Relaxed structures: Ni4Ru3Al

Biaxial strain was applied to Ni4Ru3Al in the (001) plane. Positive strain is tensile. Indices refer to the conventional cell of the ordered crystal (Pmmm). On the tetragonal axes of the simpler crystal in which Al and Ru aren't told apart, (001) is of the type {110}. The atoms and the rest of the lattice relaxed, so that the only stress is the imposed one.

Ni4Ru3Al (Pmmm), -1.5% biaxial strain in the (001) plane, relaxed in r2SCAN (VASP):
{"group": "Pmmm", "cell": {"a": 3.583, "b": 3.584, "c": 7.391}, "sites": [["Al", "1h", 0.5, 0.5, 0.5], ["Ni", "1a", 0, 0, 0], ["Ni", "1c", 0, 0, 0.5], ["Ni", "2s", 0.5, 0, 0.2494], ["Ru", "1f", 0.5, 0.5, 0], ["Ru", "2r", 0, 0.5, 0.247]]}

Ni4Ru3Al (Pmmm), -1.5% biaxial strain in the (001) plane, relaxed in PBEsol (VASP):
{"group": "Pmmm", "cell": {"a": 3.567, "b": 3.569, "c": 7.369}, "sites": [["Al", "1h", 0.5, 0.5, 0.5], ["Ni", "1a", 0, 0, 0], ["Ni", "1c", 0, 0, 0.5], ["Ni", "2s", 0.5, 0, 0.248], ["Ru", "1f", 0.5, 0.5, 0], ["Ru", "2r", 0, 0.5, 0.2464]]}

Ni4Ru3Al (Pmmm), -0.75% biaxial strain in the (001) plane, relaxed in r2SCAN (VASP):
{"group": "Pmmm", "cell": {"a": 3.61, "b": 3.611, "c": 7.326}, "sites": [["Al", "1h", 0.5, 0.5, 0.5], ["Ni", "1a", 0, 0, 0], ["Ni", "1c", 0, 0, 0.5], ["Ni", "2s", 0.5, 0, 0.2495], ["Ru", "1f", 0.5, 0.5, 0], ["Ru", "2r", 0, 0.5, 0.2473]]}

Ni4Ru3Al (Pmmm), -0.75% biaxial strain in the (001) plane, relaxed in PBEsol (VASP):
{"group": "Pmmm", "cell": {"a": 3.594, "b": 3.596, "c": 7.307}, "sites": [["Al", "1h", 0.5, 0.5, 0.5], ["Ni", "1a", 0, 0, 0], ["Ni", "1c", 0, 0, 0.5], ["Ni", "2s", 0.5, 0, 0.2481], ["Ru", "1f", 0.5, 0.5, 0], ["Ru", "2r", 0, 0.5, 0.2466]]}

Ni4Ru3Al (Pmmm), +0.75% biaxial strain in the (001) plane, relaxed in r2SCAN (VASP):
{"group": "Pmmm", "cell": {"a": 3.665, "b": 3.666, "c": 7.195}, "sites": [["Al", "1h", 0.5, 0.5, 0.5], ["Ni", "1a", 0, 0, 0], ["Ni", "1c", 0, 0, 0.5], ["Ni", "2s", 0.5, 0, 0.2499], ["Ru", "1f", 0.5, 0.5, 0], ["Ru", "2r", 0, 0.5, 0.2482]]}

Ni4Ru3Al (Pmmm), +0.75% biaxial strain in the (001) plane, relaxed in PBEsol (VASP):
{"group": "Pmmm", "cell": {"a": 3.649, "b": 3.65, "c": 7.18}, "sites": [["Al", "1h", 0.5, 0.5, 0.5], ["Ni", "1a", 0, 0, 0], ["Ni", "1c", 0, 0, 0.5], ["Ni", "2s", 0.5, 0, 0.2483], ["Ru", "1f", 0.5, 0.5, 0], ["Ru", "2r", 0, 0.5, 0.2473]]}

Ni4Ru3Al (Pmmm), +1.5% biaxial strain in the (001) plane, relaxed in r2SCAN (VASP):
{"group": "Pmmm", "cell": {"a": 3.692, "b": 3.693, "c": 7.127}, "sites": [["Al", "1h", 0.5, 0.5, 0.5], ["Ni", "1a", 0, 0, 0], ["Ni", "1c", 0, 0, 0.5], ["Ni", "2s", 0.5, 0, 0.2502], ["Ru", "1f", 0.5, 0.5, 0], ["Ru", "2r", 0, 0.5, 0.2488]]}

Ni4Ru3Al (Pmmm), +1.5% biaxial strain in the (001) plane, relaxed in PBEsol (VASP):
{"group": "Pmmm", "cell": {"a": 3.676, "b": 3.677, "c": 7.115}, "sites": [["Al", "1h", 0.5, 0.5, 0.5], ["Ni", "1a", 0, 0, 0], ["Ni", "1c", 0, 0, 0.5], ["Ni", "2s", 0.5, 0, 0.2486], ["Ru", "1f", 0.5, 0.5, 0], ["Ru", "2r", 0, 0.5, 0.2478]]}

Ni4Ru3Al (Pmmm), +1.5% biaxial strain in the (001) plane, other dimensions held, relaxed in r2SCAN (VASP):
{"group": "Pmmm", "cell": {"a": 3.692, "b": 3.693, "c": 7.261}, "sites": [["Al", "1h", 0.5, 0.5, 0.5], ["Ni", "1a", 0, 0, 0], ["Ni", "1c", 0, 0, 0.5], ["Ni", "2s", 0.5, 0, 0.249], ["Ru", "1f", 0.5, 0.5, 0], ["Ru", "2r", 0, 0.5, 0.2472]]}

Ni4Ru3Al (Pmmm), +1.5% biaxial strain in the (001) plane, other dimensions held, relaxed in PBEsol (VASP):
{"group": "Pmmm", "cell": {"a": 3.676, "b": 3.677, "c": 7.244}, "sites": [["Al", "1h", 0.5, 0.5, 0.5], ["Ni", "1a", 0, 0, 0], ["Ni", "1c", 0, 0, 0.5], ["Ni", "2s", 0.5, 0, 0.2474], ["Ru", "1f", 0.5, 0.5, 0], ["Ru", "2r", 0, 0.5, 0.2464]]}
